Relaxed structures: Ta3Ni4

Biaxial strain was applied to Ta3Ni4 in the (110) plane. Positive strain is tensile. The atoms and the rest of the lattice relaxed, so that the only stress is the imposed one.

Ta3Ni4 (I4/mmm), -1.6% biaxial strain in the (110) plane, relaxed in r2SCAN:
{"group": "Fmmm", "cell": {"a": 4.373, "b": 4.497, "c": 19.073}, "sites": [["Ni", "8i", 0, 0, 0.1355], ["Ni", "8i", 0, 0, 0.4326], ["Ta", "4a", 0, 0, 0], ["Ta", "8i", 0, 0, 0.2975]]}

Ta3Ni4 (I4/mmm), -1.6% biaxial strain in the (110) plane, relaxed in PBEsol:
{"group": "Fmmm", "cell": {"a": 4.357, "b": 4.483, "c": 18.989}, "sites": [["Ni", "8i", 0, 0, 0.1356], ["Ni", "8i", 0, 0, 0.4324], ["Ta", "4a", 0, 0, 0], ["Ta", "8i", 0, 0, 0.2974]]}

Ta3Ni4 (I4/mmm), -0.8% biaxial strain in the (110) plane, relaxed in r2SCAN:
{"group": "Fmmm", "cell": {"a": 4.409, "b": 4.471, "c": 19.228}, "sites": [["Ni", "8i", 0, 0, 0.1355], ["Ni", "8i", 0, 0, 0.4327], ["Ta", "4a", 0, 0, 0], ["Ta", "8i", 0, 0, 0.2976]]}

Ta3Ni4 (I4/mmm), -0.8% biaxial strain in the (110) plane, relaxed in PBEsol:
{"group": "Fmmm", "cell": {"a": 4.393, "b": 4.456, "c": 19.143}, "sites": [["Ni", "8i", 0, 0, 0.1355], ["Ni", "8i", 0, 0, 0.4325], ["Ta", "4a", 0, 0, 0], ["Ta", "8i", 0, 0, 0.2974]]}

Ta3Ni4 (I4/mmm), +0.8% biaxial strain in the (110) plane, relaxed in r2SCAN:
{"group": "Fmmm", "cell": {"a": 4.418, "b": 4.48, "c": 19.538}, "sites": [["Ni", "8i", 0, 0, 0.1354], ["Ni", "8i", 0, 0, 0.433], ["Ta", "4a", 0, 0, 0], ["Ta", "8i", 0, 0, 0.2977]]}

Ta3Ni4 (I4/mmm), +0.8% biaxial strain in the (110) plane, relaxed in PBEsol:
{"group": "Fmmm", "cell": {"a": 4.401, "b": 4.464, "c": 19.452}, "sites": [["Ni", "8i", 0, 0, 0.1353], ["Ni", "8i", 0, 0, 0.4327], ["Ta", "4a", 0, 0, 0], ["Ta", "8i", 0, 0, 0.2976]]}

Ta3Ni4 (I4/mmm), +1.6% biaxial strain in the (110) plane, relaxed in r2SCAN:
{"group": "Fmmm", "cell": {"a": 4.391, "b": 4.516, "c": 19.693}, "sites": [["Ni", "8i", 0, 0, 0.1353], ["Ni", "8i", 0, 0, 0.4332], ["Ta", "4a", 0, 0, 0], ["Ta", "8i", 0, 0, 0.2977]]}

Ta3Ni4 (I4/mmm), +1.6% biaxial strain in the (110) plane, relaxed in PBEsol:
{"group": "Fmmm", "cell": {"a": 4.374, "b": 4.499, "c": 19.607}, "sites": [["Ni", "8i", 0, 0, 0.1353], ["Ni", "8i", 0, 0, 0.4329], ["Ta", "4a", 0, 0, 0], ["Ta", "8i", 0, 0, 0.2976]]}

Ta3Ni4 (I4/mmm), +1.6% biaxial strain in the (110) plane, other dimensions held, relaxed in r2SCAN:
{"group": "Fmmm", "cell": {"a": 4.444, "b": 4.516, "c": 19.693}, "sites": [["Ni", "8i", 0, 0, 0.1356], ["Ni", "8i", 0, 0, 0.4333], ["Ta", "4a", 0, 0, 0], ["Ta", "8i", 0, 0, 0.2977]]}

Ta3Ni4 (I4/mmm), +1.6% biaxial strain in the (110) plane, other dimensions held, relaxed in PBEsol:
{"group": "Fmmm", "cell": {"a": 4.428, "b": 4.499, "c": 19.607}, "sites": [["Ni", "8i", 0, 0, 0.1355], ["Ni", "8i", 0, 0, 0.433], ["Ta", "4a", 0, 0, 0], ["Ta", "8i", 0, 0, 0.2976]]}
